Relaxed structures: TiTa4W5

Films of TiTa4W5 with (110) faces were cut to different thicknesses. Each has the bulk's composition, and bare surfaces. The in-plane lattice was held at the bulk's, and all atoms relaxed.

The (110) surface of TiTa4W5 (P4/mmm), 4.5 Å film, relaxed in r2SCAN:
20
Lattice="16.0383 0 0 0 4.5513 0 0 0 15.261" pbc="T T F"
Ti 0 2.276 6.549
Ta 3.243 2.276 6.53
Ta 6.433 2.276 6.543
Ta 9.605 2.276 6.543
Ta 12.795 2.276 6.53
W 4.825 0 6.594
W 8.019 0 6.569
W 11.213 0 6.594
W 1.619 0 6.682
W 14.419 0 6.682
W 1.619 2.276 8.579
W 14.419 2.276 8.579
Ti 0 0 8.712
Ta 3.243 0 8.731
Ta 6.433 0 8.718
Ta 9.605 0 8.718
Ta 12.795 0 8.731
W 4.825 2.276 8.667
W 8.019 2.276 8.692
W 11.213 2.276 8.667

The (110) surface of TiTa4W5 (P4/mmm), 4.5 Å film, relaxed in PBEsol:
20
Lattice="15.9534 0 0 0 4.522 0 0 0 15.261" pbc="T T F"
Ta 3.214 2.261 6.527
Ta 6.393 2.261 6.539
Ta 9.56 2.261 6.539
Ta 12.739 2.261 6.527
W 4.795 0 6.607
W 7.977 0 6.589
W 11.159 0 6.607
Ti 0 2.261 6.554
W 1.602 0 6.681
W 14.351 0 6.681
W 1.602 2.261 8.58
W 14.351 2.261 8.58
Ti 0 0 8.707
Ta 3.214 0 8.734
Ta 6.393 0 8.722
Ta 9.56 0 8.722
Ta 12.739 0 8.734
W 4.795 2.261 8.654
W 7.977 2.261 8.672
W 11.159 2.261 8.654

The (110) surface of TiTa4W5 (P4/mmm), 6.8 Å film, relaxed in r2SCAN:
30
Lattice="16.0383 0 0 0 4.5513 0 0 0 17.522" pbc="T T F"
W 1.587 0 6.547
W 4.812 0 6.527
W 8.019 0 6.517
W 11.226 0 6.527
W 14.451 0 6.547
Ta 3.196 2.276 6.528
Ta 6.417 2.276 6.505
Ta 9.622 2.276 6.505
Ta 12.843 2.276 6.528
Ti 0 2.276 6.595
Ti 0 0 8.761
Ta 3.186 0 8.761
Ta 6.412 0 8.761
Ta 9.626 0 8.761
Ta 12.852 0 8.761
W 1.595 2.276 8.761
W 4.806 2.276 8.761
W 8.019 2.276 8.761
W 11.233 2.276 8.761
W 14.443 2.276 8.761
Ti 0 2.276 10.927
W 1.587 0 10.975
W 4.812 0 10.995
W 8.019 0 11.005
W 11.226 0 10.995
W 14.451 0 10.975
Ta 3.196 2.276 10.994
Ta 6.417 2.276 11.017
Ta 9.622 2.276 11.017
Ta 12.843 2.276 10.994

The (110) surface of TiTa4W5 (P4/mmm), 6.8 Å film, relaxed in PBEsol:
30
Lattice="15.9534 0 0 0 4.522 0 0 0 17.522" pbc="T T F"
W 4.781 0 6.542
W 7.977 0 6.534
W 11.172 0 6.542
Ta 3.177 2.261 6.533
Ta 6.381 2.261 6.511
Ta 9.572 2.261 6.511
Ta 12.776 2.261 6.533
W 1.575 0 6.568
W 14.379 0 6.568
Ti 0 2.261 6.595
Ti 0 0 8.761
Ta 3.169 0 8.761
Ta 6.377 0 8.761
Ta 9.577 0 8.761
Ta 12.785 0 8.761
W 1.581 2.261 8.761
W 4.778 2.261 8.761
W 7.977 2.261 8.761
W 11.175 2.261 8.761
W 14.373 2.261 8.761
Ti 0 2.261 10.927
W 1.575 0 10.954
W 4.781 0 10.98
W 7.977 0 10.988
W 11.172 0 10.98
W 14.379 0 10.954
Ta 3.177 2.261 10.989
Ta 6.381 2.261 11.011
Ta 9.572 2.261 11.011
Ta 12.776 2.261 10.989
